Computed properties of CuIr3Ni2 (P3m1)

CuIr3Ni2 was built from RuCo3Ni2 (P3m1; itself made from Co by substitution) by replacing Co by Ir, then replacing Ru by Cu.

VASP relaxed the cell in PBEsol, with PBE PAW potentials (Ni, Cu, Ir), a 500 eV cutoff, Gaussian smearing of 0.1 eV. A copy was also relaxed with the machine-learned potential PET-OMat-S, r2SCAN (our DFT code) and RPBE (our DFT code).

Computing times, on virtual CPUs of a shared Intel Xeon (Granite Rapids) server
Method | k-points | One run
PBEsol (VASP) | 15×15×3 | not given
RPBE (our DFT code) | 15×15×3 | 3.6 min on 1 CPU
r2SCAN (our DFT code) | 15×15×3 | 1.9 min on 4 CPUs
PET-OMat-S | n/a | under 1 s on 1 CPU
One run is the wall time to compute the 6-atom cell from scratch, at fixed geometry with those k-points, plus any analysis of its bands, orbitals and charges, which differs between methods.

The density of states is a broadened average over interpolated bands, and can be 20% or more from the value at the Fermi level itself. The spins were started parallel, and another order may lie lower.

The crystal is trigonal (P3m1). Its primitive cell in POSCAR format:
CuIr3Ni2
1.0
2.6578 0 0
-1.3289 2.3017 0
0 0 12.493
Ir Ni Cu
3 2 1
Direct
0.6667 0.3333 0.24
0.6667 0.3333 0.5846
0.3333 0.6667 0.7612
0.3333 0.6667 0.0775
0.6667 0.3333 0.9244
0.3333 0.6667 0.4122

Property | Method and value
Formation energy (eV/atom) | PBEsol gives 0.116, PET-OMat-S gives 0.097, r2SCAN gives 0.100, RPBE gives 0.092
Spin moment per atom (μB) | PBEsol gives 0.24, r2SCAN gives 0.32, RPBE gives 0.30
Volume per atom (Å³) | PBEsol gives 12.74, PET-OMat-S gives 13.16, r2SCAN gives 12.92, RPBE gives 13.47
Bulk modulus (GPa) | PET-OMat-S gives 243
Density of states at E_F (states/eV per atom) | PBEsol gives 1.35, r2SCAN gives 0.86, RPBE gives 1.33

It has no band gap in PBEsol, and the states at the Fermi level are mainly Ni d and Ir d.

At 0 K, PET-OMat-S finds no imaginary vibration at the zone centre. In PBEsol it is unstable against its elements.